Relaxed structures: MnNi5

In MnNi5, every Mn atom was replaced by Fe, Co, Pd or Sn. Each began in the structure of MnNi5, and the atoms and the lattice relaxed within its symmetry.

MnNi5 (P-62m), spin-polarized, relaxed in HSE06 (doubtful):
{"group": "P-62m", "cell": {"a": 4.452, "c": 4.082}, "sites": [["Mn", "1a", 0, 0, 0], ["Ni", "2c", "1/3", "2/3", 0], ["Ni", "3g", 0, 0.3393, 0.5]]}

CoNi5 (P-62m), spin-polarized, relaxed in r2SCAN:
{"group": "P-62m", "cell": {"a": 4.262, "c": 4.018}, "sites": [["Co", "1a", 0, 0, 0], ["Ni", "2c", "1/3", "2/3", 0], ["Ni", "3g", 0, 0.333, 0.5]]}

SnNi5 (P-62m), spin-polarized, relaxed in r2SCAN (doubtful):
{"group": "P-62m", "cell": {"a": 4.446, "c": 4.167}, "sites": [["Ni", "2c", "1/3", "2/3", 0], ["Ni", "3g", 0, 0.3588, 0.5], ["Sn", "1a", 0, 0, 0]]}

PdNi5 (P-62m), held on the lattice of MnNi5, spin-polarized, relaxed in PBEsol:
{"group": "P-62m", "cell": {"a": 4.282, "c": 4.025}, "sites": [["Ni", "2c", "1/3", "2/3", 0], ["Ni", "3g", 0, 0.3473, 0.5], ["Pd", "1a", 0, 0, 0]]}

PdNi5 (P-62m), held on the lattice of MnNi5, spin-polarized, relaxed in r2SCAN:
{"group": "P-62m", "cell": {"a": 4.34, "c": 4.039}, "sites": [["Ni", "2c", "1/3", "2/3", 0], ["Ni", "3g", 0, 0.3513, 0.5], ["Pd", "1a", 0, 0, 0]]}
